Relaxed structures: In6PSb5

Films of In6PSb5 with (10-10) faces were cut to different thicknesses. Each has the bulk's composition, and bare surfaces. Indices refer to the conventional cell of the ordered crystal (P-3m1). On the cubic axes of the simpler crystal in which P and Sb aren't told apart, (10-10) is of the type {211}. The in-plane lattice was held at the bulk's, and all atoms relaxed.

The (10-10) surface of In6PSb5 (P-3m1), 3.7 Å film, relaxed in PBE (VASP):
12
Lattice="4.2159 0 0 0 21.5906 0 0 0 15.4341" pbc="T T F"
In 0 21.207 5.297
Sb 0 15.33 6.852
Sb 0 2.294 7.45
In 0 12.476 7.589
Sb 2.108 0 7.717
In 2.108 4.516 7.687
P 2.108 10.795 7.717
In 2.108 17.074 7.747
In 0 9.115 7.845
Sb 0 19.296 7.985
Sb 0 6.26 8.582
In 0 0.384 10.137

The (10-10) surface of In6PSb5 (P-3m1), 7.3 Å film, relaxed in PBE (VASP):
24
Lattice="4.2159 0 0 0 21.5906 0 0 0 19.0852" pbc="T T F"
In 0 20.506 5.667
In 0 9.096 6.369
Sb 0 3.599 6.687
Sb 0 14.131 6.76
Sb 0 17.83 7.629
Sb 0 6.301 8.016
P 2.108 10.219 8.012
Sb 2.108 20.219 8.019
In 0 0.966 8.138
In 2.108 15.507 8.115
In 0 11.869 8.508
In 2.108 4.155 8.624
In 0 17.435 10.462
In 2.108 9.721 10.577
In 2.108 20.625 10.947
In 0 6.083 10.97
Sb 0 1.372 11.066
P 0 11.371 11.073
Sb 2.108 15.29 11.069
Sb 2.108 3.76 11.456
Sb 2.108 7.46 12.325
Sb 2.108 17.992 12.398
In 2.108 12.495 12.716
In 2.108 1.084 13.419
